Relaxed structures from a DFT study of Ti on La's site in La2O3 (P-3m1)

They can include metastable forms and reference structures, such as a clean host or a free molecule. Learned potentials proposed many of the starting structures, and made any amorphous part.

A periodic cell (23 La, 36 O and 1 Ti atoms, charge -3, atomic moments summing to 1.2 μB), relaxed in DD-RSH-CAM:
60
Lattice="7.8705 0 -6.1266 -3.9353 6.8161 -6.1266 3.9353 6.8161 6.1266" pbc="T T T"
O 1.894 5.795 -8.374
O 5.972 5.82 -8.396
La 5.808 7.99 -7.733
La 3.966 4.62 -7.64
La 2.07 8.049 -7.594
O 3.998 9.173 -6.953
O 5.797 3.815 -6.35
O 1.964 3.433 -6.148
O -0.171 6.811 -6.097
O 3.947 6.535 -6.022
O 6.316 10.379 -6.007
O 6.054 1.244 -4.919
La -0.064 9.177 -4.671
La 3.95 2.284 -4.638
La 5.894 5.576 -4.649
La 1.952 5.677 -4.619
La -2.003 5.778 -4.621
La 3.98 9.054 -4.619
La 7.918 9.1 -4.583
La 6.049 12.497 -4.645
Ti 7.78 2.204 -4.3
O 7.963 4.18 -4.064
O -2.242 8.203 -4.122
O 0.005 4.512 -3.96
O 5.937 7.94 -3.96
O 1.95 7.978 -4.036
O 4 11.317 -4.045
O 3.859 4.499 -3.943
O 7.953 11.321 -3.842
O 3.967 2.129 -2.297
O 2.047 12.504 -2.291
O -0.008 2.223 -2.174
O 1.905 5.739 -2.229
O 5.925 5.671 -2.247
O -0.036 9.005 -2.24
O 9.755 5.713 -2.121
O 7.898 9.019 -2.088
O 3.912 9.116 -2.122
La 3.908 4.51 -1.561
La 1.953 7.957 -1.557
La 3.965 11.396 -1.604
La 1.971 1.121 -1.531
La -0.008 4.522 -1.496
La 7.816 4.562 -1.527
La 5.914 7.923 -1.53
La 0.018 11.351 -1.51
La 9.884 7.95 -1.355
O 2.211 3.538 -0.242
O 3.941 6.811 -0.1
O 0.181 13.304 -0.146
O 7.725 6.687 -0.038
O 1.899 10.132 -0.018
O 5.528 3.555 0.085
O 0.062 6.679 0.097
La 1.919 5.653 1.519
La 5.89 5.667 1.469
La 3.912 9.088 1.496
O 2.022 7.913 2.124
O 5.861 7.956 2.105
O 3.842 4.596 2.219

A periodic cell (24 La and 36 O atoms), relaxed in DD-RSH-CAM:
60
Lattice="7.8705 0 -6.1266 -3.9353 6.8161 -6.1266 3.9353 6.8161 6.1266" pbc="T T T"
O 1.96 5.649 -8.292
O 5.956 5.709 -8.299
O 3.941 9.058 -8.193
La 3.955 4.563 -7.624
La 1.967 7.933 -7.627
La 5.965 7.949 -7.596
O 5.906 3.417 -6.189
O 1.968 3.406 -6.115
O 3.896 6.736 -6.086
O -3.919 6.827 -6.108
O -0.11 6.814 -6.116
O 7.873 6.802 -6.116
O 6.02 10.229 -6.035
La 3.928 2.256 -4.584
La -1.928 5.701 -4.574
La 1.982 5.675 -4.578
La 5.899 5.655 -4.574
La 0.016 9.132 -4.559
La 3.958 9.079 -4.572
La 7.877 9.123 -4.588
La 5.93 12.485 -4.578
La 7.907 2.248 -4.55
O 3.922 11.346 -3.973
O 5.95 1.115 -3.924
O 0.041 4.516 -3.927
O 3.902 4.522 -3.929
O 7.884 4.523 -3.883
O 5.936 7.911 -3.941
O -1.958 8 -3.855
O 1.978 7.989 -3.929
O 7.886 11.425 -3.919
O 0.006 2.235 -2.17
O 3.972 2.281 -2.169
O 5.906 5.624 -2.174
O 1.938 5.697 -2.17
O 3.975 9.112 -2.183
O 7.836 9.127 -2.188
O 1.958 12.474 -2.151
O 9.781 5.703 -2.086
O 0.053 9.12 -2.104
La 1.982 1.124 -1.495
La 0.003 4.528 -1.505
La 3.921 4.544 -1.496
La 7.852 4.548 -1.488
La 1.997 7.947 -1.497
La 5.924 7.943 -1.501
La 9.82 7.988 -1.499
La 3.938 11.349 -1.5
La -0.013 11.384 -1.459
O 3.939 6.81 -0.061
O 7.801 6.923 0.006
O 1.964 3.407 0.076
O 5.79 3.426 0.083
O 1.987 10.225 0.091
La 3.931 9.09 1.548
La 1.929 5.68 1.573
La 5.878 5.674 1.563
O 1.939 7.928 2.202
O 5.907 7.972 2.207
O 3.881 4.565 2.254

A periodic cell (23 La, 36 O and 1 Ti atoms, charge -5), relaxed in HSE06:
60
Lattice="7.8705 0 -6.1266 -3.9353 6.8161 -6.1266 3.9353 6.8161 6.1266" pbc="T T T"
O 1.862 5.74 -8.369
O 6.053 5.793 -8.284
La 2.11 8.008 -7.675
La 5.776 8.064 -7.719
La 3.945 4.623 -7.65
O 3.932 9.111 -6.834
O 5.561 3.628 -6.274
O -0.143 6.623 -6.056
O 3.884 6.44 -6.033
O 6.303 10.355 -6.027
La -0.089 9.236 -4.653
O 6.199 1.275 -4.586
La 5.828 5.518 -4.629
La 1.907 5.67 -4.632
La -2.016 5.772 -4.551
La 7.914 9.045 -4.614
La 3.952 9.07 -4.574
La 6.083 12.506 -4.629
La 4.028 2.268 -4.541
O -2.229 8.151 -4.454
O 7.865 4.247 -4.425
Ti 7.862 2.279 -4.177
O 1.944 7.986 -4.072
O 3.984 11.353 -4.059
O 5.905 7.912 -4.035
O -0.037 4.472 -3.885
O 3.812 4.499 -3.909
O 7.963 11.284 -3.888
O -0.011 8.964 -2.273
O 1.919 5.73 -2.231
O 5.983 5.741 -2.243
O 7.86 9.037 -2.182
O 2.037 12.495 -2.224
O 3.935 2.094 -2.144
O 9.692 5.752 -2.13
O 3.94 9.079 -2.124
O 0.006 2.265 -1.985
La 7.824 4.4 -1.593
La 3.981 4.509 -1.535
La 1.941 7.938 -1.534
La 5.931 7.947 -1.516
La -0.05 11.314 -1.527
La 3.937 11.373 -1.533
La 1.95 1.067 -1.397
La 0.044 4.553 -1.39
La 9.81 7.982 -1.358
O 2.29 3.672 -0.141
O 0.094 13.199 -0.142
O 3.983 6.844 -0.005
O 1.943 10.108 -0.04
O 5.825 10.287 -0.031
O 5.569 3.648 0.078
O 0.255 6.805 0.077
O 7.751 7.001 0.06
La 5.925 5.718 1.493
La 1.941 5.621 1.572
La 3.932 9.081 1.576
O 3.959 4.644 2.23
O 5.862 8.002 2.236
O 2.044 7.956 2.268

A periodic cell (23 La, 36 O and 1 Ti atoms, charge -3), relaxed in HSE06:
60
Lattice="7.8705 0 -6.1266 -3.9353 6.8161 -6.1266 3.9353 6.8161 6.1266" pbc="T T T"
O 1.861 5.819 -8.377
O 6.012 5.798 -8.359
La 5.847 7.953 -7.66
La 3.946 4.631 -7.625
La 2.107 8.091 -7.617
O 4.05 9.232 -7.012
O 5.706 3.767 -6.273
O 1.916 3.523 -6.232
O 3.99 6.558 -6.056
O 7.919 6.633 -6.036
O -0.235 6.865 -5.984
O 6.37 10.391 -5.976
O 6.171 1.238 -4.934
La -0.102 9.149 -4.678
La 3.985 9.062 -4.651
La 6.066 12.458 -4.652
La 4.015 2.293 -4.622
La 5.885 5.561 -4.646
La 1.92 5.684 -4.649
La -2.007 5.796 -4.603
La 7.914 9.097 -4.576
Ti 7.651 2.199 -4.192
O 1.964 8.003 -4.09
O 3.995 11.33 -4.085
O 7.983 4.14 -3.986
O -0.037 4.494 -3.975
O 3.816 4.495 -3.973
O 5.927 7.96 -4.004
O -2.348 8.267 -3.982
O 7.954 11.332 -3.843
O 3.971 2.075 -2.287
O 1.911 5.736 -2.256
O 5.91 5.748 -2.266
O -0.038 8.97 -2.26
O 2.056 12.481 -2.294
O 3.927 9.088 -2.174
O -0.024 2.237 -2.128
O 9.768 5.685 -2.141
O 7.907 9.052 -2.112
La 3.935 4.483 -1.58
La 1.967 7.946 -1.58
La 3.966 11.362 -1.605
La 1.966 1.106 -1.529
La 0.007 4.519 -1.491
La 7.771 4.591 -1.522
La 5.92 7.957 -1.534
La 0.042 11.319 -1.519
La 9.852 7.937 -1.392
O 2.246 3.505 -0.248
O 7.696 6.765 -0.085
O 1.939 10.126 -0.059
O 0.233 13.213 -0.139
O 5.575 3.591 0.012
O 3.92 6.817 -0.034
La 1.929 5.622 1.54
La 5.884 5.678 1.456
La 3.899 9.065 1.508
O 5.882 7.992 2.101
O 3.888 4.561 2.2
O 1.997 7.897 2.181

A periodic cell (23 La, 36 O and 1 Ti atoms, charge -1, atomic moments summing to 1.7 μB), relaxed in HSE06:
60
Lattice="7.8705 0 -6.1266 -3.9353 6.8161 -6.1266 3.9353 6.8161 6.1266" pbc="T T T"
O 1.924 5.709 -8.322
O 5.945 5.721 -8.325
O 3.946 9.089 -7.926
La 3.951 4.543 -7.637
La 1.951 7.945 -7.642
La 5.934 7.932 -7.633
O 5.675 3.534 -6.235
O 3.941 6.669 -6.091
O -0.081 6.85 -6.09
O 6.028 10.304 -6.093
La 3.933 9.095 -4.685
La 3.993 2.254 -4.609
La 5.896 5.61 -4.624
La -1.979 5.739 -4.61
La 1.97 5.666 -4.613
La -0.048 9.121 -4.622
La 7.874 9.093 -4.615
La 5.968 12.522 -4.627
O 6.08 1.232 -3.967
Ti 7.879 2.278 -4.024
O 7.878 4.357 -3.971
O -0.014 4.534 -3.957
O 5.887 7.939 -4.032
O 1.969 7.971 -4.029
O -2.128 8.05 -3.953
O 3.948 11.353 -4.032
O 3.921 4.512 -3.928
O 7.908 11.356 -3.937
O 3.937 9.091 -2.252
O 3.954 2.214 -2.2
O 1.944 5.714 -2.206
O 5.95 5.697 -2.192
O 9.788 5.696 -2.209
O 0.001 9.044 -2.192
O 7.855 9.045 -2.214
O 2.001 12.504 -2.215
O -0.008 2.271 -2.138
La 1.987 7.959 -1.558
La 5.891 7.963 -1.564
La 3.925 11.345 -1.56
La 1.952 1.146 -1.489
La 0.013 4.53 -1.489
La 3.925 4.525 -1.51
La 7.88 4.571 -1.511
La 9.839 7.958 -1.492
La -0.004 11.378 -1.514
O 2.166 3.511 -0.144
O 1.998 10.205 -0.052
O 0.008 13.371 -0.121
O 5.789 3.466 0.034
O 0.018 6.744 0.027
O 3.939 6.847 -0.042
O 7.943 6.86 0.02
O 5.861 10.224 -0.044
La 1.93 5.651 1.515
La 5.893 5.683 1.514
La 3.938 9.088 1.515
O 3.916 4.568 2.182
O 1.977 7.945 2.159
O 5.905 7.966 2.159

A periodic cell (23 La, 36 O and 1 Ti atoms, atomic moments summing to 0.9 μB), relaxed in HSE06:
60
Lattice="7.8705 0 -6.1266 -3.9353 6.8161 -6.1266 3.9353 6.8161 6.1266" pbc="T T T"
O 5.926 5.739 -8.355
O 1.923 5.753 -8.307
O 3.932 9.088 -8.161
La 3.942 4.541 -7.641
La 5.892 7.927 -7.597
La 1.943 7.964 -7.56
O 5.684 3.592 -6.239
O 1.993 3.425 -6.149
O 7.857 6.688 -6.063
O 3.952 6.791 -6.12
O -0.071 6.902 -6.082
O 5.906 10.264 -6.122
La 3.983 2.301 -4.644
La 5.917 5.62 -4.625
La -2.012 5.733 -4.622
La 1.961 5.676 -4.587
La -0.087 9.1 -4.598
La 3.937 9.086 -4.605
La 7.891 9.076 -4.596
La 5.952 12.53 -4.611
O 6.19 1.29 -4.014
Ti 7.819 2.296 -4.023
O 7.9 4.205 -4.026
O -0.03 4.55 -3.984
O 5.901 7.938 -3.992
O 1.954 7.969 -3.984
O -2.232 8.085 -3.986
O 3.949 11.361 -3.979
O 3.929 4.551 -3.939
O 7.879 11.346 -3.944
O 3.996 2.215 -2.255
O 9.761 5.665 -2.251
O -0.004 2.28 -2.156
O 1.935 5.699 -2.191
O 6.005 5.684 -2.204
O -0.041 9.009 -2.167
O 7.876 9.047 -2.198
O 3.942 9.084 -2.181
O 2.001 12.521 -2.186
La 1.977 1.181 -1.505
La -0.022 4.537 -1.507
La 3.944 4.534 -1.516
La 5.914 7.95 -1.549
La 9.867 7.923 -1.507
La 1.971 7.95 -1.542
La -0.008 11.367 -1.509
La 3.929 11.362 -1.54
La 7.894 4.558 -1.437
O 2.243 3.481 -0.153
O -0.076 13.362 -0.142
O 5.88 3.415 -0.016
O 3.95 6.789 -0.026
O 7.977 6.84 0.043
O 1.956 10.209 -0.034
La 1.965 5.633 1.486
La 5.899 5.699 1.542
La 3.936 9.096 1.507
O 1.992 7.926 2.141
O 5.915 7.985 2.143
O 3.941 4.549 2.19

A periodic cell (23 La, 36 O and 1 Ti atoms, charge +1), relaxed in HSE06:
60
Lattice="7.8705 0 -6.1266 -3.9353 6.8161 -6.1266 3.9353 6.8161 6.1266" pbc="T T T"
O 5.919 5.791 -8.424
O 1.909 5.799 -8.32
O 3.936 9.086 -8.192
La 3.937 4.564 -7.641
La 5.931 7.893 -7.493
La 1.902 7.963 -7.493
O 5.68 3.688 -6.258
O 7.758 13.295 -6.263
O 2.015 3.444 -6.141
O 7.782 6.688 -6.089
O 3.977 6.817 -6.131
O -0.065 6.955 -6.091
O 1.949 10.187 -6.133
O 5.889 10.253 -6.128
La 3.973 2.33 -4.666
La -2.039 5.687 -4.669
La 5.91 5.609 -4.609
La 1.946 5.663 -4.568
La -0.061 9.115 -4.607
La 3.939 9.089 -4.572
La 7.895 9.077 -4.566
La 5.962 12.54 -4.612
O 6.28 1.379 -4.069
O 7.896 4.097 -4.06
O -2.365 8.157 -4.065
O -0.052 4.541 -4.009
O 5.902 7.94 -3.967
O 1.96 7.963 -3.975
O 3.951 11.367 -3.974
Ti 7.871 2.271 -3.891
O 3.919 4.554 -3.93
O 7.866 11.341 -3.935
O 4.019 2.202 -2.291
O 9.745 5.637 -2.286
O 0 2.267 -2.166
O 1.917 5.69 -2.176
O 6.034 5.672 -2.182
O -0.069 8.98 -2.19
O 7.893 9.039 -2.172
O 2.003 12.536 -2.18
O 3.939 9.092 -2.147
La 1.995 1.2 -1.523
La -0.072 4.536 -1.528
La 3.949 4.534 -1.514
La 1.964 7.941 -1.545
La 9.881 7.89 -1.527
La 5.92 7.951 -1.543
La -0.009 11.348 -1.515
La 3.933 11.377 -1.547
La 7.91 4.594 -1.369
O 2.311 3.46 -0.143
O 3.937 6.763 -0.013
O 8.022 6.801 0.035
O 1.922 10.248 -0.014
La 1.997 5.614 1.462
La 3.935 9.086 1.495
La 5.904 5.708 1.558
O 1.994 7.905 2.124
O 5.928 7.994 2.122
O 3.958 4.549 2.192

A periodic cell (24 La and 36 O atoms), relaxed in HSE06:
60
Lattice="7.8705 0 -6.1266 -3.9353 6.8161 -6.1266 3.9353 6.8161 6.1266" pbc="T T T"
O 3.937 6.821 -12.213
O 1.978 5.683 -8.259
O 5.912 5.686 -8.255
O 3.941 9.086 -8.234
La 3.949 4.548 -7.604
La 1.98 7.95 -7.602
La 5.902 7.953 -7.603
O 1.982 3.407 -6.088
O 5.914 3.4 -6.086
O 0 6.811 -6.09
O 3.944 6.813 -6.09
O 7.878 6.808 -6.087
O 1.967 10.216 -6.083
O 5.904 10.226 -6.087
La 3.946 2.258 -4.568
La 7.876 2.268 -4.563
La -1.957 5.689 -4.568
La 1.975 5.679 -4.569
La 5.906 5.677 -4.573
La 0.002 9.087 -4.571
La 3.938 9.083 -4.571
La 7.873 9.087 -4.573
La 5.909 12.492 -4.571
O 5.917 1.13 -3.911
O 0.005 4.545 -3.917
O 3.945 4.537 -3.92
O 7.867 4.533 -3.914
O 5.906 7.945 -3.927
O -1.965 7.959 -3.912
O 1.967 7.953 -3.925
O 3.944 11.356 -3.926
O 7.879 11.362 -3.921
O 0.003 2.27 -2.127
O 3.946 2.263 -2.127
O 1.975 5.677 -2.132
O 5.908 5.668 -2.134
O 9.833 5.675 -2.13
O -0.006 9.086 -2.132
O 3.939 9.085 -2.132
O 7.875 9.091 -2.134
O 1.966 12.492 -2.132
La 1.97 1.133 -1.474
La 0.005 4.541 -1.475
La 3.94 4.534 -1.476
La 7.873 4.534 -1.479
La 5.906 7.944 -1.479
La 1.966 7.954 -1.479
La 9.843 7.95 -1.476
La -0.004 11.358 -1.477
La 3.943 11.361 -1.479
O 1.964 3.403 0.037
O 3.931 6.806 0.039
O 7.875 6.816 0.034
O 1.966 10.23 0.034
La 1.96 5.676 1.557
La 5.905 5.675 1.556
La 3.94 9.084 1.56
O 3.931 4.538 2.207
O 1.968 7.947 2.208
O 5.911 7.946 2.211

A periodic cell (23 La, 36 O and 1 Ti atoms, charge -5), relaxed in DD-RSH-CAM:
60
Lattice="7.8705 0 -6.1266 -3.9353 6.8161 -6.1266 3.9353 6.8161 6.1266" pbc="T T T"
O 1.873 5.731 -8.42
O 6.05 5.849 -8.255
La 2.103 7.997 -7.654
La 5.772 8.102 -7.693
La 3.949 4.641 -7.63
O 3.892 9.137 -6.835
O 5.597 3.67 -6.329
O 1.935 3.443 -6.142
O -0.159 6.547 -6.106
O 3.918 6.508 -6.001
O 6.301 10.357 -6.011
O 6.233 1.259 -4.656
La 6.08 12.478 -4.654
La 4.044 2.265 -4.57
La 5.831 5.528 -4.591
La 1.895 5.65 -4.607
La 3.929 9.019 -4.567
La 7.921 9.064 -4.583
La -0.114 9.272 -4.623
La -2.026 5.78 -4.544
O -2.246 8.163 -4.514
O 7.82 4.223 -4.428
Ti 7.857 2.265 -4.203
O 1.907 7.935 -4.055
O 3.995 11.315 -4.072
O 5.929 7.907 -3.964
O 3.838 4.498 -3.919
O -0.07 4.488 -3.849
O 7.96 11.305 -3.841
O 2.053 12.513 -2.295
O 3.969 2.058 -2.191
O 1.902 5.713 -2.225
O 5.972 5.728 -2.158
O -0.003 8.985 -2.238
O 9.723 5.749 -2.118
O 7.861 9.031 -2.128
O 3.898 9.103 -2.114
O 0.048 2.288 -2.038
La 7.842 4.417 -1.573
La 3.94 11.384 -1.57
La 3.966 4.496 -1.531
La 1.936 7.921 -1.512
La 5.921 7.95 -1.5
La -0.043 11.32 -1.54
La 1.968 1.05 -1.443
La 0.012 4.554 -1.385
La 9.829 7.986 -1.371
O 0.103 13.203 -0.197
O 2.289 3.686 -0.125
O 3.95 6.835 -0.071
O 7.786 6.959 0.035
O 1.903 10.097 0.001
O 5.509 3.569 0.111
O 0.295 6.813 0.118
La 5.941 5.708 1.462
La 1.919 5.612 1.581
La 3.926 9.094 1.591
O 3.975 4.707 2.207
O 5.889 8.018 2.19
O 2.026 7.998 2.301

A periodic cell (23 La, 36 O and 1 Ti atoms, charge -3), relaxed in DD-RSH-CAM:
60
Lattice="7.8705 0 -6.1266 -3.9353 6.8161 -6.1266 3.9353 6.8161 6.1266" pbc="T T T"
O 1.888 5.787 -8.419
O 5.998 5.765 -8.337
La 5.857 7.943 -7.665
La 3.928 4.615 -7.618
La 2.111 8.07 -7.609
O 4.041 9.175 -7.009
O 1.894 3.551 -6.244
O 5.668 3.801 -6.241
O 3.95 6.541 -6.023
O 7.929 6.672 -6.024
O -0.286 6.827 -6.002
O 6.333 10.386 -6.004
O 6.213 1.236 -4.993
La 5.865 5.583 -4.654
La 3.946 9.077 -4.652
La -0.094 9.155 -4.675
La 6.087 12.439 -4.675
La 4.059 2.301 -4.585
La 1.938 5.674 -4.614
La -1.995 5.755 -4.597
La 7.917 9.105 -4.595
Ti 7.674 2.184 -4.224
O 1.922 7.965 -4.059
O 4.002 11.331 -4.071
O 8.025 4.1 -4.016
O 5.899 8.014 -4.021
O -2.355 8.22 -4.014
O 0.019 4.49 -3.931
O 3.836 4.497 -3.933
O 7.948 11.317 -3.823
O 5.896 5.766 -2.289
O 2.046 12.517 -2.317
O 3.988 2.063 -2.239
O -0.029 2.212 -2.153
O 1.907 5.734 -2.216
O -0.032 9 -2.249
O 9.755 5.701 -2.132
O 7.896 9.026 -2.114
O 3.884 9.126 -2.14
La 3.945 4.5 -1.563
La 1.961 7.948 -1.561
La 5.9 7.973 -1.553
La 3.974 11.395 -1.62
La 1.973 1.111 -1.521
La 0.009 4.5 -1.483
La 7.758 4.561 -1.547
La 0.035 11.337 -1.539
La 9.823 7.937 -1.404
O 2.231 3.536 -0.241
O 3.95 6.824 -0.093
O 7.694 6.796 -0.098
O 0.228 13.156 -0.089
O 5.637 3.564 0.016
O 1.897 10.121 -0.014
La 1.928 5.634 1.52
La 5.914 5.715 1.452
La 3.918 9.083 1.51
O 3.909 4.599 2.146
O 2.023 7.905 2.128
O 5.905 8.029 2.146

A periodic cell (23 La, 36 O and 1 Ti atoms, atomic moments summing to 0.9 μB), relaxed in DD-RSH-CAM:
60
Lattice="7.8705 0 -6.1266 -3.9353 6.8161 -6.1266 3.9353 6.8161 6.1266" pbc="T T T"
O 5.965 5.732 -8.333
O 1.943 5.828 -8.313
O 3.924 9.047 -8.182
La 3.95 4.567 -7.639
La 1.914 8.012 -7.556
La 5.903 7.952 -7.603
O 5.662 3.564 -6.25
O 5.912 10.224 -6.21
O 1.975 3.426 -6.137
O 7.923 6.677 -6.021
O 3.946 6.813 -6.032
O -0.077 6.943 -6.024
La 3.945 2.314 -4.66
La 5.901 5.616 -4.6
La -1.977 5.717 -4.597
La 1.955 5.711 -4.566
La -0.091 9.09 -4.59
La 3.961 9.07 -4.599
La 7.899 9.101 -4.576
La 5.964 12.583 -4.622
O 6.153 1.346 -4.037
Ti 7.792 2.285 -4.029
O 7.845 4.216 -4.024
O 5.945 7.919 -3.951
O 4.009 11.347 -4.017
O 0.006 4.546 -3.95
O 3.883 4.528 -3.921
O 1.972 8.016 -3.94
O -2.266 8.064 -3.947
O 7.873 11.417 -3.932
O 3.952 2.193 -2.293
O 9.775 5.614 -2.288
O 0.006 2.246 -2.17
O 1.908 5.719 -2.188
O 5.964 5.652 -2.177
O -0.023 9.004 -2.178
O 3.985 9.12 -2.191
O 7.836 9.106 -2.2
O 2.052 12.487 -2.222
La 3.987 11.365 -1.571
La 1.964 1.156 -1.536
La -0.022 4.521 -1.497
La 3.914 4.534 -1.516
La 7.899 4.537 -1.454
La 5.914 7.94 -1.542
La 9.852 7.907 -1.525
La 1.993 7.957 -1.536
La -0.007 11.367 -1.534
O -0.139 13.362 -0.217
O 2.265 3.431 -0.132
O 3.924 6.809 -0.096
O 5.898 3.403 -0.014
O 8.021 6.824 0.004
O 1.965 10.229 0.075
La 1.946 5.626 1.484
La 5.918 5.66 1.533
La 3.92 9.103 1.509
O 5.871 7.94 2.11
O 3.98 4.536 2.184
O 1.965 7.916 2.162

A periodic cell (23 La, 36 O and 1 Ti atoms, charge +1), relaxed in DD-RSH-CAM:
60
Lattice="7.8705 0 -6.1266 -3.9353 6.8161 -6.1266 3.9353 6.8161 6.1266" pbc="T T T"
O 5.899 5.823 -8.45
O 1.94 5.841 -8.326
O 3.916 9.021 -8.189
La 3.943 4.58 -7.644
La 5.96 7.908 -7.491
La 1.873 7.977 -7.477
O 5.676 3.803 -6.248
O 5.9 10.219 -6.214
O 1.98 3.422 -6.135
O 7.681 6.663 -6.103
O 1.963 10.205 -6.139
O 3.945 6.814 -6.032
O -0.067 6.961 -6.042
La 3.941 2.335 -4.666
La -2.032 5.684 -4.681
La 5.882 5.616 -4.588
La 1.941 5.697 -4.553
La -0.065 9.107 -4.6
La 3.962 9.068 -4.577
La 5.982 12.557 -4.626
La 7.908 9.077 -4.54
O 6.291 1.385 -4.141
O -2.367 8.181 -4.05
O 7.878 4.09 -3.955
O -0.036 4.582 -3.994
O 4.001 11.346 -4.02
Ti 7.868 2.262 -3.872
O 3.874 4.523 -3.908
O 5.947 7.934 -3.935
O 1.971 8.009 -3.943
O 7.855 11.341 -3.929
O 3.978 2.184 -2.303
O 9.783 5.608 -2.299
O -0.012 2.242 -2.178
O 1.893 5.716 -2.178
O -0.03 8.986 -2.191
O 3.976 9.12 -2.181
O 2.046 12.506 -2.236
O 5.995 5.679 -2.135
O 7.913 9.027 -2.135
La 2.007 7.955 -1.55
La 3.978 11.371 -1.585
La 1.974 1.188 -1.545
La 3.914 4.538 -1.509
La -0.108 4.563 -1.539
La 5.919 7.941 -1.527
La 9.877 7.856 -1.548
La 0.006 11.333 -1.537
La 7.905 4.566 -1.385
O 2.291 3.438 -0.125
O 3.922 6.803 -0.088
O -0.075 13.238 -0.134
O 8.029 6.807 0.009
O 1.955 10.234 0.063
La 1.99 5.591 1.473
La 5.926 5.69 1.539
La 3.923 9.115 1.494
O 1.999 7.887 2.112
O 5.901 7.989 2.127
O 3.971 4.553 2.163

A periodic cell (23 La, 36 O and 1 Ti atoms, charge -2, atomic moments summing to 0.8 μB), relaxed in r2SCAN:
60
Lattice="7.8705 0 -6.1266 -3.9353 6.8161 -6.1266 3.9353 6.8161 6.1266" pbc="T T T"
O 3.915 9.049 -8.478
O 1.971 5.693 -8.308
O 5.93 5.746 -8.333
La 3.952 4.564 -7.65
La 1.973 7.967 -7.716
La 5.917 8.028 -7.709
O 5.627 3.594 -6.243
O 2.095 10.187 -6.181
O 5.885 10.167 -6.205
O 1.947 3.435 -6.107
O 0.018 6.727 -6.08
O 7.894 6.815 -6.084
O 3.947 6.858 -6.127
La 3.945 2.32 -4.576
La -1.97 5.646 -4.643
La 1.926 5.692 -4.593
La 5.87 5.667 -4.643
La 0.014 9.146 -4.596
La 3.952 9.086 -4.631
La 7.896 9.055 -4.622
La 5.973 12.55 -4.635
Ti 8.592 2.688 -4.247
O 7.832 4.473 -4.072
O -2.022 7.969 -4.128
O 5.732 1.081 -3.964
O 5.913 7.931 -3.966
O 7.887 11.33 -3.954
O 3.996 11.368 -3.994
O 0.002 4.527 -3.894
O 3.911 4.589 -3.882
O 1.997 7.941 -3.943
O 5.933 5.652 -2.191
O 9.791 5.796 -2.163
O 0.103 9.018 -2.178
O 3.966 9.094 -2.186
O 7.868 9.072 -2.198
O 2.025 12.516 -2.172
O -0.013 2.28 -2.11
O 1.955 5.663 -2.102
O 3.893 2.299 -2.048
La 7.919 4.487 -1.564
La -0.046 11.356 -1.59
La 3.951 4.563 -1.465
La 2.023 7.937 -1.481
La 5.934 7.935 -1.52
La 3.962 11.364 -1.527
La 1.907 1.139 -1.392
La -0.022 4.534 -1.41
La 9.836 8.003 -1.414
O -0.012 13.295 -0.129
O 3.997 6.85 -0.037
O 7.815 6.897 -0.024
O 2.015 10.203 0.038
O 1.956 3.434 0.088
La 6.015 5.757 1.52
La 2.011 5.652 1.553
La 3.948 9.1 1.552
O 4.087 4.618 2.083
O 1.996 7.975 2.196
O 5.908 7.996 2.237

A periodic cell (23 La, 36 O and 1 Ti atoms, atomic moments summing to 0.9 μB), relaxed in r2SCAN:
60
Lattice="7.8705 0 -6.1266 -3.9353 6.8161 -6.1266 3.9353 6.8161 6.1266" pbc="T T T"
O 5.931 5.758 -8.35
O 1.924 5.748 -8.306
O 3.931 9.085 -8.144
La 3.945 4.546 -7.635
La 1.948 7.961 -7.585
La 5.912 7.931 -7.543
O 5.684 3.539 -6.267
O 7.857 6.725 -6.079
O 3.947 6.776 -6.116
O -0.092 6.869 -6.068
O 5.938 10.232 -6.131
La 4.002 2.273 -4.622
La 5.906 5.623 -4.607
La -1.997 5.703 -4.639
La 1.954 5.675 -4.613
La -0.048 9.108 -4.622
La 3.937 9.084 -4.614
La 7.882 9.083 -4.603
La 5.96 12.559 -4.602
O 6.162 1.292 -3.989
Ti 7.927 2.301 -4.015
O 7.853 4.222 -4.007
O -0.024 4.535 -3.97
O 5.9 7.927 -3.991
O 1.952 7.969 -3.997
O -2.266 8.107 -4.014
O 3.967 11.364 -3.998
O 3.926 4.539 -3.941
O 7.879 11.357 -3.939
O 3.968 2.222 -2.205
O 0.002 2.271 -2.156
O 1.938 5.702 -2.207
O 5.986 5.676 -2.18
O 9.761 5.668 -2.225
O -0.048 9.005 -2.201
O 3.933 9.083 -2.191
O 7.867 9.05 -2.203
O 2.002 12.505 -2.208
La 1.949 1.142 -1.485
La -0.012 4.527 -1.485
La 3.929 4.538 -1.506
La 1.963 7.948 -1.538
La 5.909 7.955 -1.531
La 9.862 7.961 -1.474
La -0.013 11.359 -1.511
La 3.934 11.356 -1.537
La 7.893 4.564 -1.418
O 2.175 3.538 -0.113
O -0.005 13.363 -0.137
O 5.872 3.428 0.018
O 3.94 6.805 -0.033
O 7.949 6.848 0.042
O 1.945 10.22 -0.034
O 5.9 10.24 -0.043
La 1.952 5.641 1.491
La 5.907 5.688 1.522
La 3.938 9.087 1.503
O 3.931 4.548 2.181
O 1.984 7.935 2.159
O 5.915 7.972 2.153
